Computed properties of GaSn2Bi (I-42d)

The starting structure is a calculated one from the Alexandria database (agm002832378).

How was it computed?
GPAW relaxed the cell in PBEsol, with GPAW's PBE PAW data sets, plane waves to 550 eV, Gaussian smearing of 0.1 eV. A copy was also relaxed with the machine-learned potential MACE-MPA-0.

Computing times, on virtual CPUs of a shared Intel Xeon server
Method | k-points | One run
PBEsol (GPAW) | 9×9×9 | 3.4 min on 8 CPUs
r2SCAN (VASP) | 9×9×9 | not given
OFR2 (VASP) | 9×9×9 | not given
mBEEF (VASP) | 9×9×9 | not given
MACE-MPA-0 | n/a | under 1 s on 1 CPU
One run is the wall time to compute the 8-atom cell from scratch, at fixed geometry with those k-points, plus any analysis of its bands, orbitals and charges, which differs between methods.

The density of states is a broadened average over interpolated bands, and can be 20% or more from the value at the Fermi level itself.

Where are the atoms?
data_GaSn2Bi
_symmetry_space_group_name_H-M 'I-42d'
_symmetry_Int_Tables_number 122
_cell_length_a 6.42
_cell_length_b 6.42
_cell_length_c 12.935
_cell_angle_alpha 90
_cell_angle_beta 90
_cell_angle_gamma 90
loop_
_atom_site_label
_atom_site_fract_x
_atom_site_fract_y
_atom_site_fract_z
Ga1 0 0 0
Sn1 0.25 0.2893 0.375
Bi1 0 0 0.5

What is known of its stability?
At 0 K, MACE-MPA-0 finds no imaginary vibration in a supercell of 64 atoms. In PBEsol it is unstable against its elements.

What does the calculation predict?
Property | PBEsol | MACE-MPA-0
Formation energy (eV/atom) | 0.063 | 0.061
Volume per atom (Å³) | 33.33 | 34.08
Bulk modulus (GPa) | n/a | 37
Density of states at E_F (states/eV per atom) | 0.13 | n/a

It has no band gap in PBEsol.